Relaxed structures: ZnO

One point defect at a time was put into ZnO: O vacancy; Zn vacancy. The perfect cell has 36 atoms. Its lattice was held, and the atoms relaxed.

ZnO (P3m1), relaxed in LDA (VASP):
{"group": "P3m1", "cell": {"a": 3.198, "c": 5.167}, "sites": [["O", "1b", "1/3", "2/3", 0.1206], ["O", "1c", "2/3", "1/3", 0.6206], ["Zn", "1b", "1/3", "2/3", 0.499], ["Zn", "1c", "2/3", "1/3", 0.9992]]}

A neutral O vacancy in ZnO (P3m1), 36-atom cell, relaxed in LDA (VASP):
{"group": "R3m", "cell": {"a": 9.593, "c": 15.501}, "sites": [["O", "3a", 0, 0, 0.4035], ["O", "3a", 0, 0, 0.7377], ["O", "9b", 0.1082, 0.2164, 0.9075], ["O", "9b", 0.1103, 0.2206, 0.2337], ["O", "9b", 0.1111, 0.5555, 0.2371], ["O", "18c", 0.0005, 0.3295, 0.0713], ["Zn", "3a", 0, 0, 0.278], ["Zn", "3a", 0, 0, 0.6114], ["Zn", "3a", 0, 0, 0.9612], ["Zn", "9b", 0.0995, 0.1991, 0.1059], ["Zn", "9b", 0.1102, 0.5551, 0.1108], ["Zn", "9b", 0.1106, 0.2212, 0.7804], ["Zn", "18c", 0.0004, 0.3345, 0.9441]]}

A neutral Zn vacancy in ZnO (P3m1), 36-atom cell, spin-polarized, relaxed in LDA (VASP):
{"group": "R3m", "cell": {"a": 9.593, "c": 15.501}, "sites": [["O", "3a", 0, 0, 0.0908], ["O", "3a", 0, 0, 0.4008], ["O", "3a", 0, 0, 0.7361], ["O", "9b", 0.0926, 0.5463, 0.568], ["O", "9b", 0.1054, 0.5527, 0.9061], ["O", "9b", 0.1106, 0.2211, 0.5698], ["O", "18c", 0.001, 0.3343, 0.4041], ["Zn", "3a", 0, 0, 0.2714], ["Zn", "3a", 0, 0, 0.6103], ["Zn", "9b", 0.1096, 0.2193, 0.7804], ["Zn", "9b", 0.1104, 0.5552, 0.7775], ["Zn", "9b", 0.1106, 0.2212, 0.443], ["Zn", "18c", 0.0041, 0.3362, 0.6115]]}
